Monoclinic Hf2TiPd4Bi4 from first principles

This crystal was derived from Hf2TiPd4As4 (Pm) by replacing As by Bi.

How was it computed?
The geometry is from r2SCAN (VASP, 450 eV cutoff) under symmetry constraints. Single-point runs followed with OFR2 (VASP). Values from PBEsol (VASP) and the machine-learned potential PET-OMAD-S follow a separate relaxation.

Computing times, on virtual CPUs of a shared Intel Xeon server
Method | k-points | One run
r2SCAN (VASP) | 5×8×4 | 5.4 min on 8 CPUs
PBEsol (VASP) | 5×8×4 | 3.2 min on 8 CPUs
OFR2 (VASP) | 5×8×4 | 5.3 min on 6 CPUs
M06-SX (VASP) | 3×5×2 | 26 min on 16 CPUs
HSE06 (VASP) | 3×5×2 | 19 min on 16 CPUs
PET-OMAD-S | n/a | under 1 s on 1 CPU
One run is the wall time to compute the 11-atom cell from scratch, at fixed geometry with those k-points, plus any analysis of its bands, orbitals and charges, which differs between methods.

An atom moved by 1.2 Å as the cell relaxed, so its bonds may not be those that it was built with. OFR2 is an orbital-free form of r2SCAN, made for metals, which takes the density's Laplacian in place of the kinetic energy density. The density of states is a broadened average over interpolated bands, and can be 20% or more from the value at the Fermi level itself.

Where are the atoms?
The crystal is monoclinic (Pm). Its primitive cell in fractional coordinates:
a, b, c = 7.415, 4.426, 7.42 Å; α, β, γ = 90°, 91.56°, 90°
Ti 0.4112 0 0.0644
Bi 0.6979 0 0.361
Bi 0.2659 0 0.7118
Bi 0.6508 0.5 0.9337
Bi 0.291 0.5 0.282
Pd 0.711 0 0.7285
Pd 0.0782 0 0.3875
Pd 0.9036 0.5 0.2216
Pd 0.148 0.5 0.9192
Hf 0.96 0 0.0106
Hf 0.9328 0.5 0.6105

What does the calculation predict?
Property | Method and value
Formation energy (eV/atom) | r2SCAN gives −0.395, PBEsol gives −0.401, PET-OMAD-S gives −0.404
Volume per atom (Å³) | r2SCAN gives 22.13, PBEsol gives 21.30, PET-OMAD-S gives 21.29
Bulk modulus (GPa) | PET-OMAD-S gives 78
Density of states within 0.4 eV of E_F (states/eV per atom) | r2SCAN gives 0.48, PBEsol gives 0.57, OFR2 gives 0.52

It has no band gap in r2SCAN.

What is known of its stability?
At 0 K, PET-OMAD-S finds no imaginary vibration in a supercell of 22 atoms.